Computed properties of CoPd2Cu3Sn6 (P3m1)

CoPd2Cu3Sn6 was built from CoAu2Cu3Sn6 (P3m1; itself made from SnCu by substitution) by replacing Au by Pd.

r2SCAN: meta-GGA DFT (VASP), gave the structure
PBEsol: plane-wave DFT (VASP), relaxed for itself
MACE-MPA-0: machine-learned potential, relaxed for itself

Computing times, on virtual CPUs of a shared Intel Xeon server
Method | k-points | One run
r2SCAN (VASP) | 8×8×2 | 4.5 min on 6 CPUs
PBEsol (VASP) | 8×8×2 | 1.7 min on 4 CPUs
MACE-MPA-0 | n/a | under 1 s on 1 CPU
One run is the wall time to compute the 12-atom cell from scratch, at fixed geometry with those k-points, plus any analysis of its bands, orbitals and charges, which differs between methods.

The properties listed below are for a state with no moment on Co. The density of states is a broadened average over interpolated bands, and can be 20% or more from the value at the Fermi level itself.

The crystal is trigonal (P3m1). Its primitive cell in extended XYZ format, in Å:
12
Lattice="4.0594 0 0 -2.0297 3.5156 0 0 0 15.7861" pbc="T T T"
Co 0 0 15.7
Cu 0 0 5.231
Cu 0 0 10.638
Cu 0 0 13.2
Sn 0 2.344 1.077
Sn 2.03 1.172 3.932
Sn 0 2.344 6.544
Sn 2.03 1.172 9.327
Sn 0 2.344 11.892
Sn 2.03 1.172 14.583
Pd 0 0 2.567
Pd 0 0 7.92

Method | Formation energy (eV/atom) | Volume per atom (Å³) | Bulk modulus (GPa) | Density of states within 0.4 eV of E_F (states/eV per atom)
r2SCAN | −0.134 | 18.77 | n/a | 0.43
PBEsol | −0.227 | 18.42 | n/a | 0.46
MACE-MPA-0 | −0.182 | 19.41 | 85 | n/a

It has no band gap in r2SCAN.

At 0 K, MACE-MPA-0 finds no imaginary vibration in a supercell of 48 atoms.